Relaxed structures: Ni2GaGe2

Films of Ni2GaGe2 with (100) faces were cut to different thicknesses. Each has the bulk's composition, and bare surfaces. Indices refer to the conventional cell of the ordered crystal (Pmmn). The in-plane lattice was held at the bulk's, and all atoms relaxed.

Ni2GaGe2 (Pmmn), relaxed in PBEsol:
{"group": "Pmmn", "origin": 2, "cell": {"a": 4.019, "b": 4.103, "c": 8.405}, "sites": [["Ga", "2b", 0.25, 0.75, 0.8239], ["Ge", "2b", 0.25, 0.75, 0.1704], ["Ge", "2b", 0.25, 0.75, 0.5046], ["Ni", "2a", 0.25, 0.25, 0.6631], ["Ni", "2a", 0.25, 0.25, 0.9943]]}

Ni2GaGe2 (Pmmn), relaxed in r2SCAN+rVV10:
{"group": "Pmmn", "origin": 2, "cell": {"a": 4.012, "b": 4.103, "c": 8.372}, "sites": [["Ga", "2b", 0.25, 0.75, 0.824], ["Ge", "2b", 0.25, 0.75, 0.17], ["Ge", "2b", 0.25, 0.75, 0.505], ["Ni", "2a", 0.25, 0.25, 0.6624], ["Ni", "2a", 0.25, 0.25, 0.9953]]}

The (100) surface of Ni2GaGe2 (Pmmn), 4.0 Å film, relaxed in r2SCAN:
10
Lattice="4.118 0 0 0 8.4042 0 0 0 15.0098" pbc="T T F"
Ge 2.059 1.253 6.367
Ga 2.059 6.977 6.379
Ge 2.059 4.349 6.64
Ni 0 8.353 6.557
Ni 0 5.726 6.722
Ni 2.059 2.679 8.288
Ge 0 4.055 8.37
Ni 2.059 0.052 8.453
Ga 0 1.427 8.63
Ge 0 7.151 8.643

The (100) surface of Ni2GaGe2 (Pmmn), 4.0 Å film, relaxed in PBEsol:
10
Lattice="4.103 0 0 0 8.4052 0 0 0 15.0098" pbc="T T F"
Ge 2.051 1.268 6.371
Ga 2.051 6.982 6.373
Ge 2.051 4.351 6.638
Ni 0 8.354 6.567
Ni 0 5.724 6.713
Ni 2.051 2.682 8.297
Ni 2.051 0.051 8.443
Ge 0 4.054 8.372
Ga 0 1.424 8.637
Ge 0 7.137 8.639

The (100) surface of Ni2GaGe2 (Pmmn), 4.0 Å film, relaxed in r2SCAN+rVV10:
10
Lattice="4.1026 0 0 0 8.3722 0 0 0 15.0098" pbc="T T F"
Ge 2.051 1.324 6.411
Ga 2.051 6.955 6.374
Ge 2.051 4.268 6.611
Ni 0 5.67 6.625
Ni 0 8.341 6.571
Ni 2.051 0.031 8.438
Ni 2.051 2.703 8.384
Ge 0 4.105 8.399
Ga 0 1.418 8.636
Ge 0 7.048 8.599

The (100) surface of Ni2GaGe2 (Pmmn), 6.0 Å film, relaxed in r2SCAN:
15
Lattice="4.118 0 0 0 8.4042 0 0 0 17.0195" pbc="T T F"
Ge 2.059 1.36 6.32
Ga 2.059 6.978 6.282
Ge 2.059 4.214 6.561
Ni 0 5.634 6.637
Ni 0 8.307 6.609
Ni 2.059 0.14 8.51
Ga 0 1.492 8.51
Ni 2.059 2.764 8.51
Ge 0 4.137 8.51
Ge 0 7.029 8.51
Ni 0 5.634 10.383
Ni 0 8.307 10.411
Ge 2.059 4.214 10.459
Ge 2.059 1.36 10.699
Ga 2.059 6.978 10.737

The (100) surface of Ni2GaGe2 (Pmmn), 6.0 Å film, relaxed in PBEsol:
15
Lattice="4.103 0 0 0 8.4052 0 0 0 17.0195" pbc="T T F"
Ge 2.051 1.363 6.334
Ga 2.051 6.976 6.289
Ge 2.051 4.222 6.565
Ni 0 5.639 6.634
Ni 0 8.308 6.614
Ni 2.051 0.132 8.51
Ga 0 1.49 8.51
Ni 2.051 2.758 8.51
Ge 0 4.14 8.51
Ge 0 7.02 8.51
Ni 0 5.639 10.385
Ni 0 8.308 10.405
Ge 2.051 4.222 10.455
Ge 2.051 1.363 10.685
Ga 2.051 6.976 10.73

The (100) surface of Ni2GaGe2 (Pmmn), 6.0 Å film, relaxed in r2SCAN+rVV10:
15
Lattice="4.1026 0 0 0 8.3722 0 0 0 17.0195" pbc="T T F"
Ge 2.051 1.365 6.327
Ga 2.051 6.953 6.287
Ge 2.051 4.191 6.555
Ni 0 5.607 6.632
Ni 0 8.282 6.613
Ni 2.051 0.131 8.51
Ga 0 1.487 8.51
Ni 2.051 2.755 8.51
Ge 0 4.122 8.51
Ge 0 6.994 8.51
Ni 0 5.607 10.387
Ni 0 8.282 10.407
Ge 2.051 4.191 10.464
Ge 2.051 1.365 10.693
Ga 2.051 6.953 10.732

The (100) surface of Ni2GaGe2 (Pmmn), 8.0 Å film, relaxed in r2SCAN:
20
Lattice="4.118 0 0 0 8.4042 0 0 0 19.0293" pbc="T T F"
Ga 2.059 6.963 6.302
Ge 2.059 1.387 6.357
Ge 2.059 4.176 6.492
Ni 0 5.628 6.604
Ni 0 8.285 6.618
Ga 0 1.51 8.369
Ge 0 4.16 8.456
Ge 0 6.987 8.521
Ni 2.059 0.087 8.562
Ni 2.059 2.824 8.574
Ge 2.059 1.418 10.508
Ni 0 5.58 10.456
Ni 0 8.317 10.467
Ge 2.059 4.245 10.573
Ga 2.059 6.894 10.66
Ni 2.059 0.119 12.411
Ni 2.059 2.777 12.425
Ge 0 4.228 12.537
Ga 0 1.442 12.728
Ge 0 7.017 12.672

The (100) surface of Ni2GaGe2 (Pmmn), 8.0 Å film, relaxed in PBEsol:
20
Lattice="4.103 0 0 0 8.4052 0 0 0 19.0293" pbc="T T F"
Ga 2.051 6.959 6.31
Ge 2.051 1.384 6.359
Ge 2.051 4.185 6.498
Ni 0 5.63 6.611
Ni 0 8.28 6.628
Ga 0 1.509 8.371
Ge 0 4.162 8.467
Ge 0 6.98 8.528
Ni 2.051 0.084 8.563
Ni 2.051 2.819 8.566
Ge 2.051 1.425 10.501
Ni 0 5.586 10.463
Ni 0 8.321 10.466
Ge 2.051 4.243 10.562
Ga 2.051 6.897 10.659
Ni 2.051 0.125 12.402
Ni 2.051 2.775 12.418
Ge 0 4.221 12.531
Ga 0 1.446 12.719
Ge 0 7.022 12.67

The (100) surface of Ni2GaGe2 (Pmmn), 8.0 Å film, relaxed in r2SCAN+rVV10:
20
Lattice="4.1026 0 0 0 8.3722 0 0 0 19.0293" pbc="T T F"
Ga 2.051 6.938 6.307
Ge 2.051 1.389 6.364
Ge 2.051 4.155 6.497
Ni 0 5.6 6.601
Ni 0 8.263 6.621
Ga 0 1.503 8.384
Ge 0 4.144 8.459
Ge 0 6.957 8.518
Ni 2.051 0.082 8.563
Ni 2.051 2.814 8.58
Ni 0 5.558 10.45
Ge 2.051 1.415 10.511
Ni 0 8.29 10.466
Ge 2.051 4.228 10.571
Ga 2.051 6.869 10.645
Ni 2.051 0.11 12.408
Ni 2.051 2.772 12.428
Ge 0 4.217 12.532
Ga 0 1.434 12.722
Ge 0 6.983 12.666
